Relaxed structures: Sn3Ge3Si4

One point defect at a time was put into Sn3Ge3Si4: Si-on-Ge antisite (next to 1 Ge and 3 Si); Sn vacancy (next to 4 Ge). The perfect cell has 30 atoms. Its lattice was held, and the atoms relaxed.

Sn3Ge3Si4 (Cm), relaxed in PBEsol (Quantum ESPRESSO):
{"group": "Cm", "cell": {"a": 7.149, "b": 4.128, "c": 17.07, "beta": 98.02}, "sites": [["Ge", "2a", 0.1988, 0.5, 0.096], ["Ge", "2a", 0.2455, 0, 0.7369], ["Ge", "2a", 0.2939, 0, 0.8821], ["Si", "2a", 0.0058, 0.5, 0.517], ["Si", "2a", 0.1026, 0, 0.308], ["Si", "2a", 0.3519, 0.5, 0.5561], ["Si", "2a", 0.3985, 0.5, 0.6951], ["Sn", "2a", 0.0518, 0, 0.1552], ["Sn", "2a", 0.1469, 0.5, 0.9407], ["Sn", "2a", 0.4542, 0, 0.363]]}

Sn3Ge3Si4 (Cm), relaxed in PBE (VASP):
{"group": "Cm", "cell": {"a": 7.253, "b": 4.188, "c": 17.31, "beta": 98.03}, "sites": [["Ge", "2a", 0.199, 0.5, 0.0964], ["Ge", "2a", 0.2454, 0, 0.7365], ["Ge", "2a", 0.294, 0, 0.8822], ["Si", "2a", 0.0058, 0.5, 0.5168], ["Si", "2a", 0.1026, 0, 0.3083], ["Si", "2a", 0.3521, 0.5, 0.5561], ["Si", "2a", 0.3981, 0.5, 0.6942], ["Sn", "2a", 0.052, 0, 0.1556], ["Sn", "2a", 0.1469, 0.5, 0.9408], ["Sn", "2a", 0.4542, 0, 0.363]]}

A neutral Si-on-Ge antisite (next to 1 Ge and 3 Si) in Sn3Ge3Si4 (Cm), 30-atom cell, relaxed in PBEsol (Quantum ESPRESSO):
30
Lattice="0 -7.1492 0 -6.1914 -3.5746 0 2.0638 -1.1915 -16.903" pbc="T T T"
Sn -4.126 -9.523 -15.89
Sn -2.071 -5.963 -15.89
Sn 0.008 -2.387 -15.89
Ge -4.127 -7.149 -14.863
Ge 0.001 -7.149 -14.909
Ge -2.063 -3.576 -14.909
Si -4.127 -7.149 -12.459
Ge 0.001 -7.149 -12.456
Ge -2.063 -3.575 -12.456
Si -2.099 -8.32 -11.764
Si -4.129 -4.805 -11.764
Si 0.033 -4.746 -11.764
Si -2.068 -8.338 -9.411
Si -4.126 -4.774 -9.411
Si 0.007 -4.763 -9.411
Si -4.128 -9.536 -8.747
Si -2.061 -5.956 -8.747
Si -0.003 -2.381 -8.744
Sn -4.127 -9.536 -6.142
Sn -2.06 -5.956 -6.142
Sn -0.003 -2.382 -6.137
Si -4.126 -7.15 -5.212
Si 0 -7.148 -5.202
Si -2.065 -3.576 -5.202
Sn -4.125 -7.151 -2.624
Sn -0.001 -7.145 -2.617
Sn -2.068 -3.576 -2.617
Ge -2.062 -8.342 -1.614
Ge -4.133 -4.77 -1.614
Ge 0 -4.76 -1.614

A neutral Si-on-Ge antisite (next to 1 Ge and 3 Si) in Sn3Ge3Si4 (Cm), 30-atom cell, relaxed in PBE (VASP):
30
Lattice="0 -7.2533 0 -6.2815 -3.6267 0 2.0938 -1.2089 -17.1408" pbc="T T T"
Sn -4.187 -9.66 -16.114
Sn -2.103 -6.051 -16.114
Sn 0.009 -2.423 -16.114
Ge -4.188 -7.253 -15.066
Ge 0.001 -7.253 -15.124
Ge -2.093 -3.628 -15.124
Si -4.187 -7.254 -12.626
Ge 0.001 -7.254 -12.628
Ge -2.093 -3.627 -12.628
Si -2.136 -8.438 -11.915
Si -4.188 -4.884 -11.915
Si 0.042 -4.811 -11.915
Si -2.101 -8.458 -9.545
Si -4.188 -4.843 -9.544
Si 0.007 -4.831 -9.544
Si -4.188 -9.675 -8.868
Si -2.091 -6.042 -8.868
Si -0.004 -2.416 -8.865
Sn -4.187 -9.675 -6.227
Sn -2.09 -6.043 -6.227
Sn -0.003 -2.416 -6.223
Si -4.185 -7.255 -5.291
Si 0.001 -7.252 -5.281
Si -2.095 -3.628 -5.281
Sn -4.185 -7.255 -2.667
Sn -0.001 -7.249 -2.66
Sn -2.098 -3.628 -2.66
Ge -2.091 -8.464 -1.644
Ge -4.194 -4.84 -1.644
Ge 0.001 -4.828 -1.644

A neutral Sn vacancy (next to 4 Ge) in Sn3Ge3Si4 (Cm), 30-atom cell, relaxed in PBEsol (Quantum ESPRESSO):
29
Lattice="0 -7.1492 0 -6.1914 -3.5746 0 2.0638 -1.1915 -16.903" pbc="T T T"
Sn -4.129 -9.535 -15.794
Sn -2.062 -5.955 -15.794
Ge 0 -7.698 -15.159
Ge -1.589 -3.3 -15.159
Ge 1.597 -3.305 -15.156
Ge 0.003 -7.19 -12.632
Ge -4.154 -7.134 -12.633
Ge -2.027 -3.557 -12.632
Si -2.069 -8.338 -11.852
Si -4.114 -4.764 -11.861
Si 0.005 -4.779 -11.861
Si -2.074 -8.335 -9.453
Si -4.112 -4.759 -9.47
Si 0.002 -4.783 -9.47
Si 0.009 -2.388 -8.782
Si -4.132 -9.538 -8.745
Si -2.061 -5.951 -8.745
Sn -4.137 -9.537 -6.093
Sn -2.064 -5.947 -6.093
Sn 0.007 -2.387 -6.117
Si -4.114 -7.157 -5.131
Si -0.018 -7.166 -5.128
Si -2.058 -3.55 -5.128
Sn -3.963 -7.244 -2.498
Sn -0.181 -7.249 -2.491
Sn -2.068 -3.368 -2.491
Ge -4.132 -4.762 -1.569
Ge -0.006 -4.764 -1.569
Ge -2.078 -8.332 -0.81

A neutral Sn vacancy (next to 4 Ge) in Sn3Ge3Si4 (Cm), 30-atom cell, relaxed in PBE (VASP):
29
Lattice="0 -7.2533 0 -6.2815 -3.6267 0 2.0938 -1.2089 -17.1408" pbc="T T T"
Sn -4.188 -9.672 -16.009
Sn -2.093 -6.043 -16.009
Ge 0.002 -7.793 -15.34
Ge -1.625 -3.359 -15.34
Ge 1.628 -3.358 -15.339
Ge 0.004 -7.29 -12.778
Ge -4.212 -7.239 -12.78
Ge -2.06 -3.611 -12.778
Si -2.096 -8.461 -11.987
Si -4.178 -4.836 -11.993
Si 0.005 -4.843 -11.993
Si -2.104 -8.457 -9.58
Si 0.001 -4.851 -9.592
Si -4.174 -4.829 -9.592
Si -4.191 -9.676 -8.87
Si -2.092 -6.039 -8.87
Si 0.007 -2.422 -8.901
Sn -4.194 -9.675 -6.189
Sn -2.094 -6.037 -6.189
Sn 0.004 -2.42 -6.207
Si -4.177 -7.259 -5.229
Si -0.014 -7.267 -5.225
Si -2.089 -3.608 -5.225
Sn -4.051 -7.332 -2.568
Sn -0.152 -7.337 -2.559
Sn -2.097 -3.453 -2.559
Ge -4.191 -4.832 -1.59
Ge -0.005 -4.834 -1.59
Ge -2.108 -8.454 -0.961
